Relaxed structures: In6AlP5As2

In In6AlP5As2, every P atom was replaced by N or Sb. Each began in the structure of In6AlP5As2, and the atoms and the lattice relaxed within its symmetry.

In6AlP5As2 (R3m), relaxed in revPBE (SIESTA):
{"group": "R3m", "cell": {"a": 4.26, "c": 73.247}, "sites": [["Al", "3a", 0, 0, 0.7158], ["As", "3a", 0, 0, 0.2504], ["As", "3a", 0, 0, 0.6817], ["In", "3a", 0, 0, 0.0015], ["In", "3a", 0, 0, 0.1417], ["In", "3a", 0, 0, 0.2873], ["In", "3a", 0, 0, 0.4274], ["In", "3a", 0, 0, 0.5701], ["In", "3a", 0, 0, 0.8559], ["P", "3a", 0, 0, 0.1061], ["P", "3a", 0, 0, 0.3915], ["P", "3a", 0, 0, 0.5345], ["P", "3a", 0, 0, 0.8203], ["P", "3a", 0, 0, 0.9659]]}

In6AlN5As2 (R3m), relaxed in revPBE (SIESTA):
{"group": "R3m", "cell": {"a": 3.716, "c": 67.409}, "sites": [["Al", "3a", 0, 0, 0.7246], ["As", "3a", 0, 0, 0.2488], ["As", "3a", 0, 0, 0.6871], ["In", "3a", 0, 0, 0.141], ["In", "3a", 0, 0, 0.2896], ["In", "3a", 0, 0, 0.4312], ["In", "3a", 0, 0, 0.5603], ["In", "3a", 0, 0, 0.8507], ["In", "3a", 0, 0, 0.9991], ["N", "3a", 0, 0, 0.1079], ["N", "3a", 0, 0, 0.3974], ["N", "3a", 0, 0, 0.528], ["N", "3a", 0, 0, 0.8179], ["N", "3a", 0, 0, 0.9664]]}

In6AlSb5As2 (R3m), relaxed in revPBE (SIESTA):
{"group": "R3m", "cell": {"a": 4.621, "c": 79.114}, "sites": [["Al", "3a", 0, 0, 0.2886], ["As", "3a", 0, 0, 0.3203], ["As", "3a", 0, 0, 0.7483], ["In", "3a", 0, 0, 0.1418], ["In", "3a", 0, 0, 0.4252], ["In", "3a", 0, 0, 0.5748], ["In", "3a", 0, 0, 0.7139], ["In", "3a", 0, 0, 0.8583], ["In", "3a", 0, 0, 0.9975], ["Sb", "3a", 0, 0, 0.0342], ["Sb", "3a", 0, 0, 0.1785], ["Sb", "3a", 0, 0, 0.4621], ["Sb", "3a", 0, 0, 0.6115], ["Sb", "3a", 0, 0, 0.8949]]}
